Relaxed structures: Mg2PN3

The amount of As in Mg2PN3 was varied, by putting it in place of one P atom in cells of 72, 48 and 24 atoms. In each cell the atoms and the lattice relaxed.

Mg2PN3 (Cmc21), relaxed in r2SCAN+D3(BJ):
{"group": "Cmc2_1", "cell": {"a": 9.691, "b": 5.635, "c": 4.676}, "sites": [["Mg", "8b", 0.1634, 0.1662, 0.4976], ["N", "4a", 0, 0.3898, 0.3772], ["N", "8b", 0.1407, 0.1964, 0.9499], ["P", "4a", 0, 0.3377, 0.0216]]}

As substituting for P in Mg2PN3 (Cmc21), 8.33% As, relaxed in HSE06:
72
Lattice="0 0.0045 9.4637 9.7323 0 0 -4.8662 8.481 0.004" pbc="T T T"
N 3.503 1.706 0.226
N 6.229 1.706 0.226
N -1.364 4.535 0.241
N 1.364 4.535 0.241
N -3.504 7.37 0.238
N 3.504 7.37 0.238
N 0 7.836 0.499
N 0 2.209 0.605
N 4.866 5.04 0.603
P 0 1.917 2.274
Mg 3.27 1.908 2.343
Mg 6.463 1.908 2.343
P 4.866 4.744 2.273
As 0 7.561 2.294
Mg -1.603 4.689 2.363
Mg 1.603 4.689 2.363
Mg -3.306 7.543 2.36
Mg 3.306 7.543 2.36
N 1.367 1.118 2.608
N 8.366 1.118 2.608
N 3.506 3.939 2.61
N 6.226 3.939 2.61
N -1.472 6.707 2.655
N 1.472 6.707 2.655
N 4.866 0.734 2.992
N 0 3.446 2.969
N 4.866 6.271 2.979
P 0 3.732 4.643
P 4.866 6.574 4.649
Mg 1.596 0.943 4.731
Mg 8.136 0.943 4.731
P 4.866 0.959 4.662
Mg 3.277 3.771 4.733
Mg 6.455 3.771 4.733
Mg -1.614 6.58 4.765
Mg 1.614 6.58 4.765
N 3.495 1.733 5.015
N 6.237 1.733 5.015
N -1.364 4.524 4.99
N 1.364 4.524 4.99
N -3.51 7.375 4.994
N 3.51 7.375 4.994
N 0 2.199 5.335
N 4.866 5.037 5.337
N 0 7.877 5.308
P 0 1.915 7.005
P 4.866 4.749 7.006
P 0 7.576 6.977
Mg 3.269 1.903 7.106
Mg 6.463 1.903 7.106
Mg -1.588 4.71 7.093
Mg 1.588 4.71 7.093
Mg -3.284 7.554 7.096
Mg 3.284 7.554 7.096
N 1.363 1.121 7.349
N 8.369 1.121 7.349
N -1.367 6.774 7.307
N 1.367 6.774 7.307
N 3.502 3.956 7.353
N 6.23 3.956 7.353
N 4.866 0.63 7.665
N 0 3.449 7.697
N 4.866 6.279 7.7
P 4.866 0.914 9.331
P 0 3.74 9.363
Mg -1.607 6.584 9.421
Mg 1.607 6.584 9.421
P 4.866 6.574 9.364
Mg 1.587 0.944 9.456
Mg 8.146 0.944 9.456
Mg 3.281 3.773 9.458
Mg 6.451 3.773 9.458

As substituting for P in Mg2PN3 (Cmc21), 12.5% As, relaxed in HSE06:
48
Lattice="0 5.6573 4.7471 0 -5.6539 4.7431 9.7406 0 0" pbc="T T T"
As 4.87 -0.92 2.299
P 0 1.916 2.279
Mg 3.269 1.903 2.344
Mg 6.472 1.903 2.344
Mg 1.56 -0.938 2.359
Mg 8.181 -0.938 2.359
N 1.364 1.118 2.622
N 8.376 1.118 2.622
N 3.396 -1.763 2.671
N 6.345 -1.763 2.671
N 0 -2.212 2.987
N 4.87 0.738 3.001
N 0 3.442 2.979
P 4.87 -4.749 4.617
P 0 3.738 4.647
Mg 1.585 -4.718 4.731
Mg 8.156 -4.718 4.731
P 0 -1.912 4.658
Mg 1.592 0.939 4.742
Mg 8.148 0.939 4.742
P 4.87 0.959 4.671
Mg 3.26 3.763 4.699
Mg 6.481 3.763 4.699
Mg 3.257 -1.896 4.77
Mg 6.484 -1.896 4.77
N 3.505 -3.965 4.985
N 6.236 -3.965 4.985
N 1.356 -1.112 5.009
N 8.384 -1.112 5.009
N 3.497 1.732 5.022
N 6.244 1.732 5.022
N 1.361 4.542 4.983
N 8.379 4.542 4.983
N 4.87 5.006 5.248
N 4.87 -0.598 5.325
N 0 -3.448 5.353
N 0 2.212 5.356
P 4.87 -0.898 6.994
P 0 1.916 7.028
Mg 1.577 -0.933 7.109
Mg 8.163 -0.933 7.109
Mg 3.255 1.874 7.12
Mg 6.485 1.874 7.12
N 3.501 -1.7 7.323
N 6.24 -1.7 7.323
N 1.356 1.11 7.369
N 8.384 1.11 7.369
N 4.87 0.632 7.694

As substituting for P in Mg2PN3 (Cmc21), 12.5% As, relaxed in r2SCAN:
48
Lattice="0 5.6638 4.7503 0 -5.6606 4.7464 9.753 0 0" pbc="T T T"
As 4.877 -0.924 2.3
P 0 1.915 2.279
Mg 3.273 1.904 2.348
Mg 6.48 1.904 2.348
Mg 1.562 -0.94 2.363
Mg 8.191 -0.94 2.363
N 1.368 1.118 2.624
N 8.385 1.118 2.624
N 3.398 -1.767 2.673
N 6.355 -1.767 2.673
N 0 -2.212 2.985
N 4.877 0.741 3
N 0 3.448 2.978
P 4.877 -4.753 4.62
P 0 3.745 4.649
Mg 1.587 -4.722 4.737
Mg 8.166 -4.722 4.737
P 0 -1.912 4.661
Mg 1.595 0.942 4.748
Mg 8.158 0.942 4.748
P 4.877 0.962 4.673
Mg 3.263 3.768 4.706
Mg 6.49 3.768 4.706
Mg 3.261 -1.896 4.776
Mg 6.492 -1.896 4.776
N 3.508 -3.967 4.988
N 6.245 -3.967 4.988
N 1.359 -1.111 5.012
N 8.394 -1.111 5.012
N 3.5 1.736 5.026
N 6.253 1.736 5.026
N 1.364 4.55 4.986
N 8.389 4.55 4.986
N 4.877 5.007 5.246
N 4.877 -0.602 5.324
N 0 -3.454 5.352
N 0 2.212 5.355
P 4.877 -0.903 6.997
P 0 1.915 7.032
Mg 1.579 -0.935 7.117
Mg 8.174 -0.935 7.117
Mg 3.261 1.874 7.128
Mg 6.493 1.874 7.128
N 3.503 -1.704 7.328
N 6.25 -1.704 7.328
N 1.36 1.111 7.374
N 8.393 1.111 7.374
N 4.877 0.633 7.695

As substituting for P in Mg2PN3 (Cmc21), 25% As, relaxed in HSE06:
24
Lattice="0 -5.6659 -0.0036 4.8819 2.836 4.7895 -4.8819 2.836 4.7895" pbc="T T T"
N 0 -3.443 0.6
P 0 -3.74 2.277
Mg -1.567 -0.942 2.377
Mg 1.567 -0.942 2.377
N -1.364 1.12 2.62
N 1.364 1.12 2.62
N 0 -2.208 2.991
P 0 -1.918 4.666
Mg -1.613 0.934 4.729
Mg 1.613 0.934 4.729
Mg -3.268 -1.9 4.803
Mg 3.268 -1.9 4.803
N -1.356 -1.118 5.037
N 1.356 -1.118 5.037
N -3.509 1.72 5.079
N 3.509 1.72 5.079
N 0 2.191 5.308
Mg -1.612 -0.932 7.144
Mg 1.612 -0.932 7.144
As 0 1.92 7.112
N -1.474 1.075 7.49
N 1.474 1.075 7.49
N 0 3.572 7.833
P 0 3.786 9.511

As substituting for P in Mg2PN3 (Cmc21), 25% As, relaxed in PBEsol:
24
Lattice="0 -5.6869 -0.004 4.8956 2.8468 4.7987 -4.8956 2.8468 4.7987" pbc="T T T"
N 0 -3.459 0.595
P 0 -3.755 2.281
Mg -1.57 -0.944 2.385
Mg 1.57 -0.944 2.385
N -1.372 1.121 2.624
N 1.372 1.121 2.624
N 0 -2.213 2.991
P 0 -1.922 4.674
Mg -1.618 0.939 4.741
Mg 1.618 0.939 4.741
Mg -3.278 -1.906 4.815
Mg 3.278 -1.906 4.815
N -1.364 -1.118 5.046
N 1.364 -1.118 5.046
N -3.515 1.73 5.091
N 3.515 1.73 5.091
N 0 2.195 5.308
As 0 1.923 7.127
Mg -1.616 -0.937 7.157
Mg 1.616 -0.937 7.157
N -1.485 1.075 7.505
N 1.485 1.075 7.505
N 0 3.592 7.843
P 0 3.804 9.53

As substituting for P in Mg2PN3 (Cmc21), 25% As, relaxed in r2SCAN:
24
Lattice="0 -5.6735 -0.0036 4.8885 2.8398 4.7947 -4.8885 2.8398 4.7947" pbc="T T T"
N 0 -3.451 0.596
P 0 -3.747 2.279
Mg -1.569 -0.943 2.383
Mg 1.569 -0.943 2.383
N -1.367 1.12 2.622
N 1.367 1.12 2.622
N 0 -2.209 2.991
P 0 -1.917 4.67
Mg -1.616 0.937 4.737
Mg 1.616 0.937 4.737
Mg -3.273 -1.901 4.811
Mg 3.273 -1.901 4.811
N -1.359 -1.117 5.042
N 1.359 -1.117 5.042
N -3.513 1.724 5.086
N 3.513 1.724 5.086
N 0 2.191 5.308
As 0 1.919 7.119
Mg -1.614 -0.936 7.152
Mg 1.614 -0.936 7.152
N -1.479 1.073 7.498
N 1.479 1.073 7.498
N 0 3.58 7.838
P 0 3.794 9.521

As substituting for P in Mg2PN3 (Cmc21), 25% As, relaxed in r2SCAN+D3(BJ):
24
Lattice="0 -5.6558 -0.0035 4.8731 2.8309 4.7614 -4.8731 2.8309 4.7614" pbc="T T T"
N 0 -3.441 0.584
P 0 -3.737 2.261
Mg -1.564 -0.94 2.373
Mg 1.564 -0.94 2.373
N -1.365 1.114 2.602
N 1.365 1.114 2.602
N 0 -2.201 2.963
P 0 -1.91 4.636
Mg -1.612 0.934 4.712
Mg 1.612 0.934 4.712
Mg -3.262 -1.895 4.785
Mg 3.262 -1.895 4.785
N -1.357 -1.111 5.005
N 1.357 -1.111 5.005
N -3.499 1.721 5.048
N 3.499 1.721 5.048
N 0 2.183 5.265
Mg -1.61 -0.934 7.109
Mg 1.61 -0.934 7.109
As 0 1.91 7.069
N -1.477 1.068 7.444
N 1.477 1.068 7.444
N 0 3.57 7.775
P 0 3.784 9.452
